Relaxed structures: MoSeTe

In MoSeTe, one Mo atom in 8 (next to 2 Se and 4 Te) was replaced by In or Bi. All runs used one cell of 24 atoms, in which the atoms and the lattice relaxed.

In substituting for Mo (next to 2 Se and 4 Te) in MoSeTe (Pmma), 1 in 8, spin-polarized, relaxed in PBE+D3(BJ) (GPAW):
{"group": "Amm2", "cell": {"a": 13.48, "b": 6.709, "c": 11.927}, "sites": [["In", "2a", 0, 0, 0.2977], ["Mo", "2a", 0, 0, 0.8224], ["Mo", "2b", 0.5, 0, 0.1805], ["Mo", "2b", 0.5, 0, 0.6819], ["Mo", "4d", 0, 0.2482, 0.5847], ["Mo", "4e", 0.5, 0.2499, 0.9213], ["Se", "4c", 0.1227, 0, 0.6641], ["Se", "4c", 0.1398, 0, 0.1346], ["Se", "4c", 0.3767, 0, 0.8426], ["Se", "4c", 0.3772, 0, 0.3419], ["Te", "8f", 0.1411, 0.244, 0.9181], ["Te", "8f", 0.365, 0.2485, 0.5916]]}

Bi substituting for Mo (next to 2 Se and 4 Te) in MoSeTe (Pmma), 1 in 8, spin-polarized, relaxed in PBE+D3(BJ) (GPAW):
{"group": "Amm2", "cell": {"a": 13.453, "b": 6.753, "c": 12.089}, "sites": [["Bi", "2a", 0, 0, 0.3075], ["Mo", "2a", 0, 0, 0.8184], ["Mo", "2b", 0.5, 0, 0.179], ["Mo", "2b", 0.5, 0, 0.6793], ["Mo", "4d", 0, 0.2498, 0.0854], ["Mo", "4e", 0.5, 0.2499, 0.4185], ["Se", "4c", 0.123, 0, 0.6622], ["Se", "4c", 0.1384, 0, 0.1417], ["Se", "4c", 0.3774, 0, 0.3396], ["Se", "4c", 0.3777, 0, 0.8393], ["Te", "8f", 0.1446, 0.2241, 0.9215], ["Te", "8f", 0.3657, 0.2492, 0.5891]]}
